Relaxed structures: Cu3SbS4

Biaxial strain was applied to Cu3SbS4 in the (100) plane. Positive strain is tensile. The atoms and the rest of the lattice relaxed, so that the only stress is the imposed one.

Cu3SbS4 (I-42m), relaxed in r2SCAN+SOC (our DFT code):
{"group": "I-42m", "cell": {"a": 5.371, "c": 10.735}, "sites": [["Cu", "2a", 0, 0, 0], ["Cu", "4d", 0, 0.5, 0.25], ["S", "8i", 0.2382, 0.2382, 0.8683], ["Sb", "2b", 0, 0, 0.5]]}

Cu3SbS4 (I-42m), relaxed in optB88-vdW (SIESTA):
{"group": "I-42m", "cell": {"a": 5.48, "c": 10.95}, "sites": [["Cu", "2a", 0, 0, 0], ["Cu", "4d", 0, 0.5, 0.25], ["S", "8i", 0.2314, 0.2314, 0.8658], ["Sb", "2b", 0, 0, 0.5]]}

Cu3SbS4 (I-42m), +0.8% biaxial strain in the (100) plane, relaxed in r2SCAN (our DFT code):
{"group": "I222", "cell": {"a": 5.317, "b": 5.415, "c": 10.823}, "sites": [["Cu", "2a", 0, 0, 0], ["Cu", "4j", 0, 0.5, 0.2505], ["S", "8k", 0.2378, 0.2388, 0.8685], ["Sb", "2c", 0, 0, 0.5]]}

Cu3SbS4 (I-42m), +0.8% biaxial strain in the (100) plane, relaxed in PBEsol (our DFT code):
{"group": "I222", "cell": {"a": 5.283, "b": 5.382, "c": 10.72}, "sites": [["Cu", "2a", 0, 0, 0], ["Cu", "4j", 0, 0.5, 0.2503], ["S", "8k", 0.2325, 0.2335, 0.8664], ["Sb", "2c", 0, 0, 0.5]]}

Cu3SbS4 (I-42m), +0.8% biaxial strain in the (100) plane, relaxed in r2SCAN+SOC (our DFT code):
{"group": "I222", "cell": {"a": 5.316, "b": 5.413, "c": 10.825}, "sites": [["Cu", "2a", 0, 0, 0], ["Cu", "4j", 0, 0.5, 0.2506], ["S", "8k", 0.2376, 0.2388, 0.8685], ["Sb", "2c", 0, 0, 0.5]]}

Cu3SbS4 (I-42m), +0.8% biaxial strain in the (100) plane, relaxed in HSE06 (our DFT code):
{"group": "I222", "cell": {"a": 5.352, "b": 5.447, "c": 10.884}, "sites": [["Cu", "2a", 0, 0, 0], ["Cu", "4j", 0, 0.5, 0.2508], ["S", "8k", 0.2457, 0.2471, 0.8716], ["Sb", "2c", 0, 0, 0.5]]}

Cu3SbS4 (I-42m), +1.6% biaxial strain in the (100) plane, relaxed in r2SCAN (our DFT code):
{"group": "I222", "cell": {"a": 5.262, "b": 5.458, "c": 10.909}, "sites": [["Cu", "2a", 0, 0, 0], ["Cu", "4j", 0, 0.5, 0.251], ["S", "8k", 0.2372, 0.2393, 0.8687], ["Sb", "2c", 0, 0, 0.5]]}

Cu3SbS4 (I-42m), +1.6% biaxial strain in the (100) plane, relaxed in PBEsol (our DFT code):
{"group": "I222", "cell": {"a": 5.226, "b": 5.425, "c": 10.806}, "sites": [["Cu", "2a", 0, 0, 0], ["Cu", "4j", 0, 0.5, 0.2507], ["S", "8k", 0.232, 0.2339, 0.8665], ["Sb", "2c", 0, 0, 0.5]]}

Cu3SbS4 (I-42m), +1.6% biaxial strain in the (100) plane, relaxed in r2SCAN+SOC (our DFT code):
{"group": "I222", "cell": {"a": 5.261, "b": 5.456, "c": 10.911}, "sites": [["Cu", "2a", 0, 0, 0], ["Cu", "4j", 0, 0.5, 0.2511], ["S", "8k", 0.2371, 0.2393, 0.8686], ["Sb", "2c", 0, 0, 0.5]]}

Cu3SbS4 (I-42m), +1.6% biaxial strain in the (100) plane, relaxed in HSE06 (our DFT code):
{"group": "I222", "cell": {"a": 5.299, "b": 5.491, "c": 10.97}, "sites": [["Cu", "2a", 0, 0, 0], ["Cu", "4j", 0, 0.5, 0.2515], ["S", "8k", 0.2452, 0.2478, 0.8719], ["Sb", "2c", 0, 0, 0.5]]}

Cu3SbS4 (I-42m), +2.4% biaxial strain in the (100) plane, relaxed in r2SCAN (our DFT code):
{"group": "I222", "cell": {"a": 5.209, "b": 5.501, "c": 10.995}, "sites": [["Cu", "2a", 0, 0, 0], ["Cu", "4j", 0, 0.5, 0.2516], ["S", "8k", 0.2366, 0.2398, 0.8688], ["Sb", "2c", 0, 0, 0.5]]}

Cu3SbS4 (I-42m), +2.4% biaxial strain in the (100) plane, relaxed in PBEsol (our DFT code):
{"group": "I222", "cell": {"a": 5.17, "b": 5.467, "c": 10.891}, "sites": [["Cu", "2a", 0, 0, 0], ["Cu", "4j", 0, 0.5, 0.2508], ["S", "8k", 0.2315, 0.2343, 0.8666], ["Sb", "2c", 0, 0, 0.5]]}

Cu3SbS4 (I-42m), +2.4% biaxial strain in the (100) plane, relaxed in r2SCAN+SOC (our DFT code):
{"group": "I222", "cell": {"a": 5.207, "b": 5.499, "c": 10.997}, "sites": [["Cu", "2a", 0, 0, 0], ["Cu", "4j", 0, 0.5, 0.2516], ["S", "8k", 0.2366, 0.2398, 0.8688], ["Sb", "2c", 0, 0, 0.5]]}

Cu3SbS4 (I-42m), +2.4% biaxial strain in the (100) plane, relaxed in HSE06 (our DFT code):
{"group": "I222", "cell": {"a": 5.247, "b": 5.534, "c": 11.057}, "sites": [["Cu", "2a", 0, 0, 0], ["Cu", "4j", 0, 0.5, 0.2521], ["S", "8k", 0.2447, 0.2486, 0.8721], ["Sb", "2c", 0, 0, 0.5]]}

Cu3SbS4 (I-42m), +2.4% biaxial strain in the (100) plane, relaxed in optB88-vdW (SIESTA):
{"group": "I222", "cell": {"a": 5.308, "b": 5.612, "c": 11.21}, "sites": [["Cu", "2a", 0, 0, 0], ["Cu", "4j", 0, 0.5, 0.2515], ["S", "8k", 0.2293, 0.2331, 0.8662], ["Sb", "2c", 0, 0, 0.5]]}

Cu3SbS4 (I-42m), +2.4% biaxial strain in the (100) plane, other dimensions held, relaxed in r2SCAN (our DFT code):
{"group": "I222", "cell": {"a": 5.372, "b": 5.501, "c": 10.995}, "sites": [["Cu", "2a", 0, 0, 0], ["Cu", "4j", 0, 0.5, 0.2507], ["S", "8k", 0.2383, 0.2396, 0.8688], ["Sb", "2c", 0, 0, 0.5]]}

Cu3SbS4 (I-42m), +2.4% biaxial strain in the (100) plane, other dimensions held, relaxed in PBEsol (our DFT code):
{"group": "I222", "cell": {"a": 5.339, "b": 5.467, "c": 10.891}, "sites": [["Cu", "2a", 0, 0, 0], ["Cu", "4j", 0, 0.5, 0.2503], ["S", "8k", 0.2327, 0.2338, 0.8666], ["Sb", "2c", 0, 0, 0.5]]}

Cu3SbS4 (I-42m), +2.4% biaxial strain in the (100) plane, other dimensions held, relaxed in r2SCAN+SOC (our DFT code):
{"group": "I222", "cell": {"a": 5.37, "b": 5.499, "c": 10.997}, "sites": [["Cu", "2a", 0, 0, 0], ["Cu", "4j", 0, 0.5, 0.2507], ["S", "8k", 0.2383, 0.2396, 0.8688], ["Sb", "2c", 0, 0, 0.5]]}

Cu3SbS4 (I-42m), +2.4% biaxial strain in the (100) plane, other dimensions held, relaxed in HSE06 (our DFT code):
{"group": "I222", "cell": {"a": 5.404, "b": 5.534, "c": 11.057}, "sites": [["Cu", "2a", 0, 0, 0], ["Cu", "4j", 0, 0.5, 0.2509], ["S", "8k", 0.2475, 0.2492, 0.8724], ["Sb", "2c", 0, 0, 0.5]]}
